Monoclinic CdSb2 from first principles

CdSb2 was derived from MgSb2 (P21/m; itself made from CaSb2 by substitution) by replacing Mg by Cd.

VASP relaxed the cell in PBEsol, with PBE PAW potentials (Cd, Sb), a 520 eV cutoff, Gaussian smearing of 0.1 eV. A copy was also relaxed with the machine-learned potential PET-MAD-S 1.6.

Computing times, on virtual CPUs of a shared server
Method | k-points | One run
PBEsol (VASP) | 9×9×4 | 5.1 min on 1 CPU
r2SCAN (VASP) | 9×9×4 | 3.4 min on 6 CPUs
PET-MAD-S 1.6 | n/a | under 1 s on 1 CPU
One run is the wall time to compute the 6-atom cell from scratch, at fixed geometry with those k-points, plus any analysis of its bands, orbitals and charges, which differs between methods.

An atom moved by 1.0 Å as the cell relaxed, so its bonds may not be those that it was built with. The cell's proportions changed by 35% as it relaxed. The density of states is a broadened average over interpolated bands, and can be 20% or more from the value at the Fermi level itself.

The crystal is monoclinic (P21/m). Its primitive cell in fractional coordinates:
a, b, c = 5.342, 4.177, 9.211 Å; α, β, γ = 90°, 126.99°, 90°
Cd 0.5833 0.25 0.4227
Cd 0.4167 0.75 0.5773
Sb 0.9164 0.25 0.0955
Sb 0.0836 0.75 0.9045
Sb 0.2537 0.25 0.7484
Sb 0.7463 0.75 0.2516

Method | Formation energy (eV/atom) | Volume per atom (Å³) | Bulk modulus (GPa) | Density of states at E_F (states/eV per atom)
PBEsol | 0.065 | 27.36 | n/a | 0.38
PET-MAD-S 1.6 | 0.053 | 28.40 | 38 | n/a

It has no band gap in PBEsol. With 11×12×6 k-points in place of 9×9×4, PBEsol gives a density of states at E_F of 0.42 states/eV per atom.

At 0 K, PET-MAD-S 1.6 finds no imaginary vibration in a supercell of 48 atoms. In PBEsol it is unstable against its elements.